Relaxed structures: Pt

One point defect at a time was put into pure Pt: Pt vacancy; H interstitial; B interstitial. The perfect cell has 27 atoms. Its lattice was held, and the atoms relaxed.

A neutral B interstitial in Pt (Fm-3m), 27-atom cell, relaxed in PBEsol (VASP):
{"group": "Fm-3m", "cell": {"a": 11.748}, "sites": [["B", "4b", 0, 0, 0.5], ["Pt", "4a", 0, 0, 0], ["Pt", "24e", 0, 0, 0.3251], ["Pt", "32f", 0.1674, 0.1674, 0.3326], ["Pt", "48h", 0, 0.1668, 0.1668]]}
